Crystal record: AgMnPO4 (P-1)

The starting structure is Materials Project mp-1193494.

VASP relaxed the atoms and the lattice in PBE+U, with PBE PAW potentials (O, P, Mn_pv, Ag), a 520 eV cutoff, Gaussian smearing of 0.05 eV, U = 3.9 eV on Mn d and 4×4×3 k-points along the computed cell's own vectors. r2SCAN was run once at that geometry, with no U, from the same starting spins. The spins are collinear and spin–orbit coupling is left out, so no moment has an orbital part. An atom's moment is the part within a sphere round it, so the atoms' moments needn't add up to the cell's. In a test, such moments on V to Ni lay typically 0.2 to 0.4 μB from measured ordered moments. In a test, a search of spin orders like the one below ended with antiparallel spins for three in four known antiferromagnets, and with parallel ones for seven in eight ferromagnets.

Computing times, on virtual CPUs of a shared server
Method | k-points | Work | Runs | Total CPU time
PBE+U (VASP) | 4×4×3 | 1 cell of 28 atoms, relaxed | 6 | 6.1 h
r2SCAN (VASP) | 4×4×3 | 1 cell of 28 atoms, fixed geometry | 1 | 85 min
A total includes any relaxation, mostly from another method's geometry, and further runs for band edges, spin states, other properties or references, whose cells and meshes can differ.

The PBE+U formation energy is against the pure elements, each relaxed by the same method but with no U on Mn. It includes the fitted corrections of Wang et al. (2021) that the Materials Project uses: −0.687 eV for each O and −1.668 eV for each Mn. In a test on known compounds, such values lay typically 0.05 eV per atom from measured enthalpies, and over 0.18 in one case of ten. It doesn't show whether the crystal is stable against other compounds.

The crystal is triclinic (P-1). Its 28-atom cell in JSON:
{"lattice_angstrom": [[5.9828, -0.0558, 0.0604], [1.3763, 6.5097, -0.037], [1.8569, 2.1623, 9.39]], "species": ["O", "O", "O", "O", "O", "O", "O", "O", "O", "O", "O", "O", "O", "O", "O", "O", "P", "P", "P", "P", "Mn", "Mn", "Mn", "Mn", "Ag", "Ag", "Ag", "Ag"], "fractional": [[0.1385, 0.1553, 0.4546], [0.8615, 0.8447, 0.5454], [0.3441, 0.2343, 0.6355], [0.6559, 0.7657, 0.3645], [0.2382, 0.5205, 0.4177], [0.7618, 0.4795, 0.5823], [0.5613, 0.2133, 0.3944], [0.4387, 0.7867, 0.6056], [0.2389, 0.9216, 0.2023], [0.7611, 0.0784, 0.7977], [0.226, 0.1165, 0.9426], [0.774, 0.8835, 0.0574], [0.9397, 0.2469, 0.1411], [0.0603, 0.7531, 0.8589], [0.3713, 0.2748, 0.1131], [0.6288, 0.7252, 0.8869], [0.315, 0.286, 0.4733], [0.685, 0.714, 0.5267], [0.1926, 0.1402, 0.0973], [0.8074, 0.8598, 0.9027], [0.6579, 0.0686, 0.2107], [0.3421, 0.9314, 0.7893], [0.2185, 0.8292, 0.4355], [0.7815, 0.1708, 0.5645], [0.3069, 0.6102, 0.1369], [0.6931, 0.3898, 0.8631], [0.8222, 0.5301, 0.2307], [0.1778, 0.4699, 0.7693]]}

Spin moments in μB, in the same order of atoms:
PBE+U: 0.00 0.00 0.00 0.00 −0.02 0.02 0.03 −0.03 −0.01 0.01 −0.02 0.02 0.02 −0.02 0.02 −0.02 0.00 0.00 0.00 0.00 4.64 −4.64 −4.64 4.64 0.00 0.00 0.00 0.00
r2SCAN: 0.01 −0.01 −0.01 0.01 −0.03 0.03 0.04 −0.04 −0.02 0.02 −0.02 0.02 0.03 −0.03 0.03 −0.03 0.00 0.00 0.00 0.00 4.57 −4.57 −4.57 4.57 0.00 0.00 0.00 0.00

Net spin moment of the 28-atom cell: PBE+U gives 0.00 μB, r2SCAN gives 0.00 μB
Formation energy: PBE+U gives −2.126 eV/atom
Volume: PBE+U gives 13.08 Å³ per atom

In PBE+U the state given has antiparallel spins that cancel, and a gap at the computed k-points. Its spins started with sizes of 5 μB on Mn. The crystal was first relaxed from a start with parallel spins, and two other patterns of signs were then tried at that geometry. The lower lay 5 meV per atom of Mn below the first state, so it was relaxed in its turn and is the one given. The first had parallel spins, with a net moment of 20.00 μB for this cell. So small a difference leaves the true order open. The relaxation kept the symmetry of the atoms and their starting spins. Any distortions of under 0.02 Å were then averaged out.